Relaxed structures: InN

In InN, every In atom was replaced by Ti or Nb. Each began in the structure of InN, and the atoms and the lattice relaxed within its symmetry.

TiN (Fm-3m), held on the lattice of InN, relaxed in PBEsol (Quantum ESPRESSO):
{"group": "Fm-3m", "cell": {"a": 4.64}, "sites": [["N", "4b", 0, 0, 0.5], ["Ti", "4a", 0, 0, 0]]}
